Crystal record: BaSrS3 (I41md)

This crystal was modelled from Ba2S3 (I41md) by replacing 50% of the Ba by Sr in an ordered pattern.

Structure relaxed by r2SCAN in the program VASP. Also run on that structure: G0W0@PBEsol (VASP). Relaxed separately: PBEsol (VASP).

Computing times, on virtual CPUs of a shared Intel Xeon server
Method | k-points | One run
r2SCAN (VASP) | 5×5×5 | not given
r2SCAN (GPAW) | 5×5×5 | not given
PBEsol (VASP) | 5×5×5 | not given
rSCAN (Quantum ESPRESSO) | 5×5×5 | 3.7 min on 6 CPUs
HSE06 (Quantum ESPRESSO) | 3×3×3 | 7.7 min on 12 CPUs
G0W0@PBEsol (VASP) | 2×2×2 | not given
One run is the wall time to compute the 10-atom cell from scratch, at fixed geometry with those k-points, plus any analysis of its bands, orbitals and charges, which differs between methods.

The G0W0@PBEsol gap is rough, as its k-mesh is coarse. The formation energy's elemental references include the S8 molecule.

The crystal is tetragonal (I41md). Its primitive cell in fractional coordinates:
a, b, c = 5.976, 5.976, 8.828 Å; α, β, γ = 109.78°, 109.78°, 90°
S 0.5296 0.3541 0.7082
S 0.1041 0.4285 0.2082
S 0.1041 0.7796 0.2082
S 0.1785 0.3541 0.7082
S 0.5042 0.0042 0.0084
S 0.7542 0.7542 0.5084
Ba 0.5469 0.5469 0.0938
Ba 0.2969 0.7969 0.5938
Sr 0.9535 0.9535 0.907
Sr 0.7035 0.2035 0.407

Sr has 5 S at 3.03 to 3.09 Å.

Method | Band gap (eV) | Formation energy (eV/atom) | Volume per atom (Å³) | Harmonic-mean hole mass (m_e)
r2SCAN | 1.81 | −1.881 | 27.68 | 1.07
G0W0@PBEsol | 2.88 | n/a | n/a | n/a
PBEsol | 1.39 | −1.671 | 26.28 | 1.00

In r2SCAN the gap is nearly direct; the valence edge is mainly S p; the conduction edge is mainly S p and S s.

At 0 K, local-orbital PBEsol+D3(BJ) in the program SIESTA finds no imaginary vibration at the zone centre, though the machine-learned potential PET-OMat-S+D3(BJ) finds a vibration that is very soft or unstable. Its r2SCAN energy of mixing from Ba2S3 and Sr2S3 in the I41md structure is +24 meV/atom.